Cs2TlGaI3F3 (R3m)

Cs2TlGaI3F3 was modelled from Cs2Tl2Cl3F3 (R3m; itself made from CsTlF3 by substitution) by replacing 50% of the Tl by Ga in an ordered pattern, then replacing Cl by I.

We optimised the atoms and lattice with plane-wave PBE in GPAW, keeping the symmetry. We then ran the hybrid HSE06@PBE (GPAW) and LAK (VASP) on the result. For comparison we relaxed it with the machine-learned potential PET-MAD-S 1.6.

Computing times, on virtual CPUs of a shared server
Method | k-points | One run
PBE (GPAW) | 4×4×4 | 3.5 min on 2 CPUs
LAK (VASP) | 4×4×4 | not given
HSE06@PBE (GPAW) | 3×3×3 | 3.1 min on 4 CPUs
PET-MAD-S 1.6 | n/a | under 1 s on 1 CPU
One run is the wall time to compute the 10-atom cell from scratch, at fixed geometry with those k-points, plus any analysis of its bands, orbitals and charges, which differs between methods.

A machine-learned potential finds that this structure, once disturbed, distorts and gains at least 277 meV per atom. The HSE06@PBE k-mesh misses a band edge, which was reached by a step of 0.17 eV along the PBE bands. Spin-orbit coupling is left out of the properties listed below, though the crystal holds I and Tl. The formation energy's elemental references include the I2 molecule.

Property | Method and value
Band gap (eV) | PBE gives 1.24, HSE06@PBE gives 1.92, LAK gives 1.47
Formation energy (eV/atom) | PBE gives −1.498, PET-MAD-S 1.6 gives −1.631
Volume per atom (Å³) | PBE gives 36.43, PET-MAD-S 1.6 gives 34.76
Harmonic-mean electron mass (m_e) | PBE gives 0.618

In PBE the gap is indirect; the valence edge is mainly I p; the conduction edge is mainly Tl s and I p.

At 0 K, PET-MAD-S 1.6 finds it unstable, with imaginary vibration at the zone centre (down to 42i cm⁻¹).

Trigonal, R3m (No. 160, hexagonal axes), with a = 8.208 Å, c = 18.730 Å
F 9b (0.5410, 0.0819, 0.2451)
I 9b (0.1676, 0.3353, 0.0803)
Cs 3a (0, 0, 0.2474), 3a (0, 0, 0.7795)
Ga 3a (0, 0, 0.5171)
Tl 3a (0, 0, 0.9797)

Tl has 3 F at 2.19 and 3 I at 3.04 Å; Ga has 3 I at 3.05 Å.